Relaxed structures: ScTaO4

One point defect at a time was put into ScTaO4: O vacancy (next to 2 Sc and 1 Ta); Sc vacancy; Ta-on-Sc antisite. The perfect cell has 24 atoms. Its lattice was held, and the atoms relaxed.

A neutral O vacancy (next to 2 Sc and 1 Ta) in ScTaO4 (P2/c), 24-atom cell, relaxed in r2SCAN:
23
Lattice="-4.6806 0 -5.1087 4.9325 0 -5.1095 4.8065 -5.6896 -0.0004" pbc="T T T"
Ta 5.042 -4.637 -8.933
Sc 2.618 -1.829 -8.948
O 1.466 -3.495 -8.149
O 1.264 -0.564 -7.979
O 3.976 -5.037 -7.34
O 3.697 -2.186 -7.183
Sc 2.546 -3.853 -6.382
Ta 0.151 -1.014 -6.398
O 1.38 -2.204 -5.589
O 6.218 -2.213 -5.596
O 1.182 -5.083 -5.421
O 5.998 -5.101 -5.424
O 3.901 -0.66 -4.778
O -0.933 -0.604 -4.797
O -1.118 -3.475 -4.623
O 3.635 -3.521 -4.617
Ta 4.9 -4.683 -3.829
Sc 2.485 -1.835 -3.848
O 1.12 -0.61 -2.885
O 3.822 -5.088 -2.218
O 3.564 -2.176 -2.085
Sc 2.412 -3.876 -1.295
Ta 0.029 -1.032 -1.272

A neutral O vacancy (next to 2 Sc and 1 Ta) in ScTaO4 (P2/c), 24-atom cell, relaxed in PBEsol:
23
Lattice="-4.672 0 -5.0919 4.9227 0 -5.0919 4.7974 -5.6703 0" pbc="T T T"
Ta 5.005 -4.645 -8.922
Sc 2.612 -1.819 -8.913
O 1.465 -3.475 -8.117
O 1.269 -0.558 -7.946
O 3.964 -5.017 -7.314
O 3.676 -2.178 -7.155
Sc 2.536 -3.837 -6.36
Ta 0.154 -1.01 -6.375
O 1.377 -2.206 -5.559
O 6.212 -2.216 -5.563
O 1.186 -5.073 -5.416
O 5.988 -5.084 -5.407
O -0.932 -0.599 -4.774
O 3.914 -0.651 -4.745
O -1.125 -3.457 -4.618
O 3.622 -3.499 -4.605
Ta 4.885 -4.662 -3.815
Sc 2.481 -1.83 -3.837
O 1.126 -0.604 -2.882
O 3.816 -5.07 -2.204
O 3.549 -2.168 -2.079
Sc 2.402 -3.862 -1.294
Ta 0.047 -1.038 -1.282

A neutral Sc vacancy in ScTaO4 (P2/c), 24-atom cell, spin-polarized, relaxed in r2SCAN:
23
Lattice="-4.6806 0 -5.1087 4.9325 0 -5.1095 4.8065 -5.6896 -0.0004" pbc="T T T"
Ta 5.022 -4.641 -8.951
Sc 2.599 -1.851 -8.906
O 1.517 -3.503 -8.087
O 1.139 -0.619 -8.085
O 3.891 -5.045 -7.313
O 3.693 -2.172 -7.162
Ta 0.061 -0.852 -6.405
Sc 2.609 -3.78 -6.252
O 1.257 -2.234 -5.742
O 6.2 -2.177 -5.541
O 1.16 -5.059 -5.442
O 6.028 -5.112 -5.427
O 3.816 -0.6 -4.794
O -0.961 -0.582 -4.73
O 3.757 -3.586 -4.621
O -1.243 -3.53 -4.612
Ta 4.973 -4.714 -3.763
O 1.238 -3.525 -2.972
O 1.094 -0.597 -2.867
O 3.79 -5.088 -2.181
O 3.717 -2.289 -1.869
Sc 2.401 -3.802 -1.351
Ta 0.101 -1.018 -1.357

A neutral Sc vacancy in ScTaO4 (P2/c), 24-atom cell, spin-polarized, relaxed in PBEsol:
23
Lattice="-4.672 0 -5.0919 4.9227 0 -5.0919 4.7974 -5.6703 0" pbc="T T T"
Ta 4.974 -4.631 -8.891
Sc 2.592 -1.851 -8.878
O 1.523 -3.493 -8.07
O 1.141 -0.622 -8.049
O 3.879 -5.048 -7.278
O 3.686 -2.18 -7.145
Ta 0.08 -0.916 -6.359
Sc 2.585 -3.771 -6.229
O 1.286 -2.235 -5.739
O 6.2 -2.187 -5.528
O 1.173 -5.054 -5.397
O 6.01 -5.096 -5.408
O 3.836 -0.508 -4.835
O -0.95 -0.596 -4.702
O -1.222 -3.486 -4.608
O 3.767 -3.541 -4.628
Ta 4.962 -4.689 -3.748
O 1.242 -3.508 -2.964
O 1.088 -0.576 -2.829
O 3.764 -5.06 -2.2
O 3.655 -2.279 -1.895
Sc 2.391 -3.804 -1.34
Ta 0.073 -1.023 -1.308

A neutral Ta-on-Sc antisite in ScTaO4 (P2/c), 24-atom cell, spin-polarized, relaxed in r2SCAN:
24
Lattice="-4.6806 0 -5.1087 4.9325 0 -5.1095 4.8065 -5.6896 -0.0004" pbc="T T T"
Ta 4.976 -4.707 -8.937
Sc 2.624 -1.843 -8.941
O 1.494 -3.519 -8.131
O 1.231 -0.605 -8.021
O 3.935 -5.055 -7.297
O 3.717 -2.182 -7.174
Sc 2.554 -3.823 -6.357
Ta 0.157 -0.968 -6.386
O 1.41 -2.15 -5.582
O 6.211 -2.182 -5.6
O 5.993 -5.055 -5.476
O 1.157 -5.082 -5.444
O -0.916 -0.605 -4.751
O 3.839 -0.648 -4.748
O -1.179 -3.519 -4.642
O 3.655 -3.492 -4.55
Ta 4.952 -4.707 -3.837
Ta 2.498 -1.943 -3.832
O 1.34 -3.492 -3.114
O 1.157 -0.648 -2.916
O 3.838 -5.082 -2.22
O 3.586 -2.15 -2.082
Sc 2.442 -3.823 -1.307
Ta 0.031 -0.994 -1.277

A neutral Ta-on-Sc antisite in ScTaO4 (P2/c), 24-atom cell, spin-polarized, relaxed in PBEsol:
24
Lattice="-4.672 0 -5.0919 4.9227 0 -5.0919 4.7974 -5.6703 0" pbc="T T T"
Ta 4.976 -4.703 -8.914
Sc 2.618 -1.855 -8.911
O 1.492 -3.506 -8.097
O 1.23 -0.611 -7.999
O 3.929 -5.047 -7.268
O 3.708 -2.176 -7.151
Sc 2.566 -3.807 -6.352
Ta 0.157 -0.957 -6.365
O 6.2 -2.176 -5.579
O 5.979 -5.047 -5.462
O 1.433 -2.136 -5.543
O 1.167 -5.054 -5.43
O 3.804 -0.662 -4.721
O -0.917 -0.611 -4.731
O -1.179 -3.506 -4.633
O 3.65 -3.46 -4.531
Ta 4.932 -4.703 -3.816
Ta 2.493 -1.938 -3.819
O 1.335 -3.46 -3.107
O 1.181 -0.662 -2.917
O 3.819 -5.054 -2.207
O 3.552 -2.136 -2.095
Sc 2.419 -3.807 -1.286
Ta 0.031 -0.971 -1.273
